Orthorhombic Na2MgCrF7 from first principles

The starting structure is Materials Project mp-1210432.

VASP relaxed the atoms and the lattice in PBE+U, with PBE PAW potentials (F, Na_pv, Mg, Cr_pv), a 520 eV cutoff, Gaussian smearing of 0.05 eV, U = 3.7 eV on Cr d and 4×4×4 k-points along the computed cell's own vectors. r2SCAN was run once at that geometry, with no U, from the same starting spins. Its potential for Cr has the 3p shell in the core. The spins are collinear and spin–orbit coupling is left out, so no moment has an orbital part. An atom's moment is the part within a sphere round it, so the atoms' moments needn't add up to the cell's. In a test, such moments on V to Ni lay typically 0.2 to 0.4 μB from measured ordered moments. In a test, a search of spin orders like the one below ended with antiparallel spins for three in four known antiferromagnets, and with parallel ones for seven in eight ferromagnets.

Computing times, on virtual CPUs of a shared server
Method | k-points | Work | Runs | Total CPU time
PBE+U (VASP) | 4×4×4 | 1 cell of 22 atoms, relaxed | 3 | 90 min
r2SCAN (VASP) | 4×4×4 | 1 cell of 22 atoms, fixed geometry | 1 | 92 min
A total includes any relaxation, mostly from another method's geometry, and further runs for band edges, spin states, other properties or references, whose cells and meshes can differ.

The PBE+U formation energy is against the pure elements, each relaxed by the same method but with no U on Cr. It includes the fitted corrections of Wang et al. (2021) that the Materials Project uses: −0.462 eV for each F and −1.999 eV for each Cr. In a test on known compounds, such values lay typically 0.05 eV per atom from measured enthalpies, and over 0.18 in one case of ten. It doesn't show whether the crystal is stable against other compounds.

The crystal is orthorhombic, Imma (No. 74), with a = 7.266 Å, b = 10.376 Å, c = 7.536 Å. These and the sites are of the conventional cell, and the computed one has 22 atoms.

Element | Site | Position | Spin moment in PBE+U (μB) | Spin moment in r2SCAN (μB)
F | 8h | 0, 0.0919, 0.7288 | 0.00 | 0.01
F | 16j | 0.3014, 0.1160, 0.0657 | 0.00 | 0.01
F | 4e | 0, 1/4, 0.1575 | 0.00 | 0.00
Na | 4a | 0, 0, 0 | 0.00 | 0.00
Na | 4d | 1/4, 1/4, 3/4 | 0.00 | 0.00
Mg | 4c | 1/4, 1/4, 1/4 | 0.00 | 0.00
Cr | 4b | 0, 0, 1/2 | 2.92 | 2.87

Net spin moment of the 22-atom cell: PBE+U gives 6.00 μB, r2SCAN gives 6.00 μB
Formation energy: PBE+U gives −3.300 eV/atom
Volume: PBE+U gives 12.91 Å³ per atom

In PBE+U the state given has parallel spins, and a gap at the computed k-points. Its spins started with sizes of 4 μB on Cr. The crystal was first relaxed from a start with parallel spins, and one other pattern of signs was then tried at that geometry. The first state is the one given. The other had antiparallel spins that cancel, and lay within 1 meV per atom of Cr of it, above or below. So small a difference leaves the true order open. The relaxation kept the symmetry of the atoms and their starting spins. Any distortions of under 0.02 Å were then averaged out.

The measured lattice constant a is 7.15 Å (quoted by Cai et al., 2009), while PBE+U gives 7.266 Å. The measured lattice constant c is 7.39 Å (quoted by Cai et al., 2009), while PBE+U gives 7.536 Å. The measured lattice constant b is 10.2 Å (quoted by Cai et al., 2009), while PBE+U gives 10.376 Å.